Relaxed structures: Co2B

In Co2B, every Co atom was replaced by Mn or Ni. Each began in the structure of Co2B, and the atoms and the lattice relaxed within its symmetry.

Co2B (I4/mcm), spin-polarized, relaxed in MS1 (VASP):
{"group": "I4/mcm", "cell": {"a": 4.885, "c": 4.314}, "sites": [["B", "4a", 0, 0, 0.25], ["Co", "8h", 0.1703, 0.3297, 0.5]]}

Mn2B (I4/mcm), relaxed in MS1 (VASP):
{"group": "I4/mcm", "cell": {"a": 5.001, "c": 4.057}, "sites": [["B", "4a", 0, 0, 0.25], ["Mn", "8h", 0.1591, 0.3409, 0]]}

Ni2B (I4/mcm), relaxed in MS1 (VASP):
{"group": "I4/mcm", "cell": {"a": 4.908, "c": 4.223}, "sites": [["B", "4a", 0, 0, 0.25], ["Ni", "8h", 0.1685, 0.3315, 0.5]]}

Mn2B (I4/mcm), held on the lattice of Co2B, relaxed in r2SCAN (our DFT code):
{"group": "I4/mcm", "cell": {"a": 4.92, "c": 4.26}, "sites": [["B", "4a", 0, 0, 0.25], ["Mn", "8h", 0.1627, 0.3373, 0.5]]}

Mn2B (I4/mcm), held on the lattice of Co2B, relaxed in PBEsol (our DFT code):
{"group": "I4/mcm", "cell": {"a": 4.902, "c": 4.184}, "sites": [["B", "4a", 0, 0, 0.25], ["Mn", "8h", 0.1617, 0.3383, 0.5]]}

Mn2B (I4/mcm), held on the lattice of Co2B, relaxed in LDA (VASP):
{"group": "I4/mcm", "cell": {"a": 4.868, "c": 4.115}, "sites": [["B", "4a", 0, 0, 0.25], ["Mn", "8h", 0.1606, 0.3394, 0.5]]}

Mn2B (I4/mcm), held on the lattice of Co2B, relaxed in MS1 (VASP):
{"group": "I4/mcm", "cell": {"a": 4.885, "c": 4.314}, "sites": [["B", "4a", 0, 0, 0.25], ["Mn", "8h", 0.1652, 0.3348, 0.5]]}

Mn2B (I4/mcm), held on the lattice of Co2B, relaxed in HSE06 (our DFT code):
{"group": "I4/mcm", "cell": {"a": 4.903, "c": 4.33}, "sites": [["B", "4a", 0, 0, 0.25], ["Mn", "8h", 0.1643, 0.3357, 0.5]]}
